Relaxed structures: Hg3ZnSTe3

Shear strain was applied to Hg3ZnSTe3 between [11-20] and [0001]. The strain is the decrease of the right angle between them, in hundredths of a radian. Indices refer to the conventional cell of the ordered crystal (R3m). On the cubic axes of the simpler crystal in which Zn and Hg aren't told apart, [0001] is of the type <111> and [11-20] is of the type <110>. Only the atoms relaxed in the strained cells.

Hg3ZnSTe3 (R3m), relaxed in HSE06:
{"group": "R3m", "cell": {"a": 8.902, "c": 10.897}, "sites": [["Hg", "9b", 0.1702, 0.3404, 0.8438], ["S", "3a", 0, 0, 0.2544], ["Te", "9b", 0.0214, 0.5107, 0.2479], ["Zn", "3a", 0, 0, 0.4705]]}

Hg3ZnSTe3 (R3m), +1.8% shear strain between [11-20] and [0001], relaxed in HSE06:
8
Lattice="4.4834 3.6728 2.5697 0.0326 3.6327 -5.1393 -4.4181 3.5926 2.5697" pbc="T T T"
Te 0.051 4.563 -2.404
Hg -2.128 8.976 -1.284
Hg 2.233 8.96 -1.231
Zn 0.053 5.772 0
S 0.058 8.127 0
Te -2.019 4.527 1.196
Te 2.144 4.601 1.209
Hg 0.098 8.966 2.514

Hg3ZnSTe3 (R3m), +1.8% shear strain between [11-20] and [0001], relaxed in PBEsol:
8
Lattice="4.4424 3.6337 2.5461 0.0323 3.594 -5.0923 -4.3777 3.5543 2.5461" pbc="T T T"
Te 0.051 4.516 -2.36
Hg -2.102 8.859 -1.268
Hg 2.217 8.857 -1.228
Zn 0.05 5.734 0
S 0.058 8.057 0.002
Te -1.982 4.481 1.173
Te 2.102 4.547 1.185
Hg 0.092 8.861 2.497

Hg3ZnSTe3 (R3m), +3.6% shear strain between [11-20] and [0001], relaxed in HSE06:
8
Lattice="4.5161 3.713 2.5697 0.0653 3.6327 -5.1393 -4.3855 3.5525 2.5697" pbc="T T T"
Te 0.102 4.564 -2.402
Hg -2.078 8.979 -1.311
Hg 2.289 8.953 -1.209
Zn 0.107 5.775 0.002
S 0.117 8.129 0
Te -1.957 4.492 1.19
Te 2.205 4.635 1.216
Hg 0.194 8.964 2.513

Hg3ZnSTe3 (R3m), +5.4% shear strain between [11-20] and [0001], relaxed in PBEsol:
8
Lattice="4.5071 3.7131 2.5461 0.097 3.594 -5.0923 -4.313 3.475 2.5461" pbc="T T T"
Te 0.153 4.527 -2.365
Hg 2.321 8.833 -1.185
Zn 0.15 5.741 0.001
S 0.168 8.063 0.011
Te -1.852 4.401 1.157
Te 2.222 4.615 1.196
Hg 0.284 8.87 2.51
Hg -2.087 5.268 3.767

Hg3ZnSTe3 (R3m), +5.4% shear strain between [11-20] and [0001], relaxed in r2SCAN:
8
Lattice="4.5488 3.7474 2.5697 0.0979 3.6272 -5.1394 -4.3529 3.507 2.5697" pbc="T T T"
Te 0.191 4.532 -2.35
Hg 2.348 8.801 -1.095
Zn 0.162 5.808 0.023
S 0.116 8.131 -0.024
Hg 2.048 1.972 1.123
Te -1.823 4.416 1.19
Te 2.299 4.762 1.245
Hg 0.383 8.852 2.457
